Crystal record: BeAg2HfTe3Se (P1)

This crystal was derived from BeAg2SnSe4 (I-4) by replacing 75% of the Se by Te in an ordered pattern, then replacing Sn by Hf.

How was it computed?
r2SCAN: meta-GGA DFT (our DFT code), gave the structure
HSE06: hybrid DFT (our DFT code), relaxed for itself
PBEsol: plane-wave DFT (our DFT code), relaxed for itself

Computing times, on virtual CPUs of a shared AMD EPYC server
Method | k-points | One run
r2SCAN (our DFT code) | 7×7×9 | 4.2 min on 4 CPUs
PBEsol (our DFT code) | 7×7×9 | 4.3 min on 2 CPUs
SCAN+rVV10 (VASP) | 7×7×9 | not given
PBE0 (VASP) | 2×2×3 | not given
HSE06 (our DFT code) | 7×7×9 | 2.7 min on 16 CPUs
One run is the wall time to compute the 8-atom cell from scratch, at fixed geometry with those k-points, plus any analysis of its bands, orbitals and charges, which differs between methods. Semilocal runs correct the energies, forces and stresses of PBE0 (VASP) for a coarse k-mesh, and a single run's time leaves them out.

Spin-orbit coupling is left out of the properties listed below, though the crystal holds Te.

Where are the atoms?
{"space_group": "P1 (No. 1)", "abc_angstrom": [6.178, 6.198, 7.384], "angles": [114.6, 113.95, 90.43], "sites": [["Be", "1a", 0.5065, 0.508, 0.9908], ["Te", "1a", 0.1538, 0.1619, 0.7602], ["Te", "1a", 0.8355, 0.3872, 0.2322], ["Se", "1a", 0.6162, 0.5998, 0.7734], ["Te", "1a", 0.3921, 0.8499, 0.2317], ["Ag", "1a", 0.9864, 0.9897, 0.9884], ["Ag", "1a", 0.2681, 0.735, 0.509], ["Hf", "1a", 0.7414, 0.2685, 0.5144]]}

What does the calculation predict?
Property | r2SCAN | HSE06 | PBEsol
Band gap (eV) | 1.40 | 1.90 | 1.04
Formation energy (eV/atom) | −0.481 | −0.519 | −0.321
Volume per atom (Å³) | 28.70 | 28.87 | 27.54
Harmonic-mean electron mass (m_e) | 0.623 | 0.605 | n/a

In r2SCAN the gap is indirect; the conduction edge is mainly Hf d. PBE0 typically makes a semiconductor's gap 0.5 eV too wide. The hybrid PBE0 in the program VASP disagrees on the band gap, giving 2.61 eV.

What is known of its stability?
At 0 K, r2SCAN finds no imaginary vibration at the zone centre.